SnNiSb (F-43m)

SnNiSb was derived from InNiSb (F-43m) by replacing In by Sn.

Method
Our DFT code relaxed the cell in r2SCAN, with our DFT code's soft PAW datasets, plane waves to 500 eV, Gaussian smearing of 0.1 eV. A copy was also relaxed with PBEsol (our DFT code).

Computing times, on virtual CPUs of a shared AMD EPYC server
Method | k-points | One run
r2SCAN (our DFT code) | 10×10×10 | 23 s on 1 CPU
PBEsol (our DFT code) | 10×10×10 | 18 s on 1 CPU
r2SCAN+rVV10 (our DFT code) | 10×10×10 | 12 s on 1 CPU
HSE06 (our DFT code) | 8×8×8 | 53 s on 2 CPUs
RPA@r2SCAN (VASP) | n/a | not given
PBEsol+DMFT (w2dynamics) | 16×16×16 | not given
One run is the wall time to compute the 3-atom cell from scratch, at fixed geometry with those k-points, plus any analysis of its bands, orbitals and charges, which differs between methods. The RPA's time for a cell covers about twenty starts of its program, on the primitive cell and several k-meshes, which count as one run. DMFT's k-points and times are for primitive cells, which can have fewer atoms, and one run covers its bands and all the iterations of its loop.

The properties listed below are for a state with no moment on Ni. The plasma energy is the unscreened one, from the bands' slopes on the Fermi surface, which was sampled on a fine grid of its own, and not on the k-mesh. It is not the plasmon's energy, which is shifted by transitions between bands. Among metals that have been measured, Drude fits to optical data mostly come within 10% of such values for simple and noble metals. They are up to about 40% lower for transition metals and their compounds, and lower still for strongly correlated ones. The product ρλ of resistivity and mean free path follows from the Fermi surface alone, which was sampled on a fine grid of its own, and not on the k-mesh. It assumes one mean free path λ for all electrons, and gives neither ρ nor λ by itself. The smaller it is, the less resistivity a thin film's or wire's surfaces add. As a guide to real films it is rough: among metals that have been measured, fits to resistivity against thickness match it for some, and are larger for most, at times tenfold.

Properties
Property | r2SCAN | PBEsol
Formation energy (eV/atom) | −0.043 | −0.140
Volume per atom (Å³) | 20.91 | 20.52
Drude plasma energy (mean over directions), in eV | 6.22 | 6.26
Resistivity times mean free path, ρλ (mean over directions), in 10⁻¹⁶ Ω m² | 9.6 | 9.2

It has no band gap in r2SCAN, and the states at the Fermi level are mainly Ni d, Sb p and Sn p. It has none in HSE06 either. Dynamical mean-field theory (PBEsol+DMFT in w2dynamics; U = 8.5 eV and J = 0.93 eV on Ni d; a static U of 2 eV on Sb p) describes the paramagnet at 600 K. Such results depend on U and J, and some true Mott insulators stay metals. The paramagnet is a Fermi liquid. It has a mass enhancement of 1.1 and no large unscreened d moment.

Stability
At 0 K, PBEsol finds almost no stiffness against one strain. The RPA's numerical error is about 5 meV per atom in a crystal with a clear gap and 15 in one without, or at times three times that, so it doesn't resolve smaller differences. Its formation energies count from magnetic elements whose own energies can be 0.1 to 0.2 eV per atom off. In RPA@r2SCAN (VASP), at the r2SCAN geometry, this crystal's formation energy from the elements is −0.097 eV/atom.

Structure
data_SnNiSb
_symmetry_space_group_name_H-M 'F-43m'
_symmetry_Int_Tables_number 216
_cell_length_a 6.307
_cell_length_b 6.307
_cell_length_c 6.307
_cell_angle_alpha 90
_cell_angle_beta 90
_cell_angle_gamma 90
loop_
_atom_site_label
_atom_site_fract_x
_atom_site_fract_y
_atom_site_fract_z
Ni1 0 0 0
Sn1 0.25 0.25 0.25
Sb1 0.25 0.25 0.75